Relaxed structures: TiSi4C5

One point defect at a time was put into TiSi4C5: C vacancy (site 5 of 5); C interstitial. The perfect cell has 40 atoms. Its lattice was held, and the atoms relaxed.

A neutral C vacancy (site 5 of 5) in TiSi4C5 (R3m), 40-atom cell, relaxed in PBEsol (GPAW):
{"group": "R3m", "cell": {"a": 6.235, "c": 38.793}, "sites": [["C", "3a", 0, 0, 0.1292], ["C", "3a", 0, 0, 0.3978], ["C", "3a", 0, 0, 0.6021], ["C", "3a", 0, 0, 0.8706], ["C", "9b", 0.0001, 0.5, 0.8714], ["C", "9b", 0.0009, 0.5004, 0.6026], ["C", "9b", 0.0012, 0.5006, 0.1291], ["C", "9b", 0.003, 0.5015, 0.9993], ["C", "9b", 0.1668, 0.3336, 0.7311], ["Si", "3a", 0, 0, 0.0812], ["Si", "3a", 0, 0, 0.3493], ["Si", "3a", 0, 0, 0.5523], ["Si", "3a", 0, 0, 0.9503], ["Si", "9b", 0.0008, 0.5004, 0.5522], ["Si", "9b", 0.001, 0.5005, 0.0811], ["Si", "9b", 0.0123, 0.5062, 0.3494], ["Si", "9b", 0.1673, 0.3346, 0.2838], ["Ti", "3a", 0, 0, 0.8165], ["Ti", "9b", 0.1669, 0.3339, 0.1504]]}

A neutral C interstitial in TiSi4C5 (R3m), 40-atom cell, relaxed in PBEsol (GPAW):
41
Lattice="-3.1175 5.3997 0 -3.1175 -5.3997 0 3.1175 -1.7999 12.9311" pbc="T T T"
C -1.61 -2.73 0.001
C -0.044 -0.031 0.004
C -1.608 2.678 0.004
Si -3.171 -3.631 0.608
Si -4.713 -0.921 0.61
Si -1.607 -0.936 0.607
Si -3.173 1.776 0.607
C -3.198 -3.646 2.516
C -1.617 -0.958 2.5
C -4.71 -0.919 2.511
C -3.197 1.779 2.5
Si -0.072 -0.053 3.078
Si -3.129 -0.007 3.13
Si -1.641 2.664 3.078
Si -1.645 -2.75 3.157
C -1.768 -2.82 5.031
C 0.124 -0.213 4.972
C -2.846 0.156 4.981
C -1.681 2.913 4.972
C -1.881 4.313 5.267
Ti -1.35 1.02 5.802
Ti -1.455 -4.597 5.877
Ti -3.149 -1.662 5.877
Ti -0.293 -1.969 6.067
C -1.571 -4.506 7.945
C -3.129 -1.808 7.945
C -1.573 0.892 7.897
C -0.024 -1.814 8.054
Si -0.011 -3.629 8.546
Si -1.59 -0.894 8.546
Si 1.544 -0.908 8.534
Si -0.014 1.792 8.518
C 1.533 -0.915 10.445
C -0.037 1.779 10.435
C -0.031 -3.627 10.45
C -1.598 -0.913 10.45
Si -1.595 -4.521 11.039
Si -3.154 -1.82 11.039
Si -0.031 -1.818 11.026
Si -1.594 0.88 11.044
C -0.04 -1.823 12.925
